Relaxed structures: Ba2OsAlO6

In Ba2OsAlO6, every O atom was replaced by S or Se. Each began in the structure of Ba2OsAlO6, and the atoms and the lattice relaxed within its symmetry.

Ba2OsAlO6 (Fm-3m), spin-polarized, not the ground state, relaxed in TPSS (VASP):
{"group": "Fm-3m", "cell": {"a": 7.933}, "sites": [["Al", "4b", 0, 0, 0.5], ["Ba", "8c", 0.25, 0.25, 0.25], ["O", "24e", 0, 0, 0.2529], ["Os", "4a", 0, 0, 0]]}

Ba2OsAlS6 (Fm-3m), unstable to distortion according to a learned potential, relaxed in PBEsol (our DFT code):
{"group": "Fm-3m", "cell": {"a": 9.423}, "sites": [["Al", "4b", 0, 0, 0.5], ["Ba", "8c", 0.25, 0.25, 0.25], ["Os", "4a", 0, 0, 0], ["S", "24e", 0, 0, 0.2493]]}

Ba2OsAlS6 (Fm-3m), unstable to distortion according to a learned potential, relaxed in TPSS (VASP):
{"group": "Fm-3m", "cell": {"a": 9.521}, "sites": [["Al", "4b", 0, 0, 0.5], ["Ba", "8c", 0.25, 0.25, 0.25], ["Os", "4a", 0, 0, 0], ["S", "24e", 0, 0, 0.2497]]}

Ba2OsAlSe6 (Fm-3m), unstable to distortion according to a learned potential, relaxed in PBEsol (our DFT code):
{"group": "Fm-3m", "cell": {"a": 9.933}, "sites": [["Al", "4b", 0, 0, 0.5], ["Ba", "8c", 0.25, 0.25, 0.25], ["Os", "4a", 0, 0, 0], ["Se", "24e", 0, 0, 0.2492]]}

Ba2OsAlSe6 (Fm-3m), unstable to distortion according to a learned potential, relaxed in TPSS (VASP):
{"group": "Fm-3m", "cell": {"a": 10.042}, "sites": [["Al", "4b", 0, 0, 0.5], ["Ba", "8c", 0.25, 0.25, 0.25], ["Os", "4a", 0, 0, 0], ["Se", "24e", 0, 0, 0.2496]]}
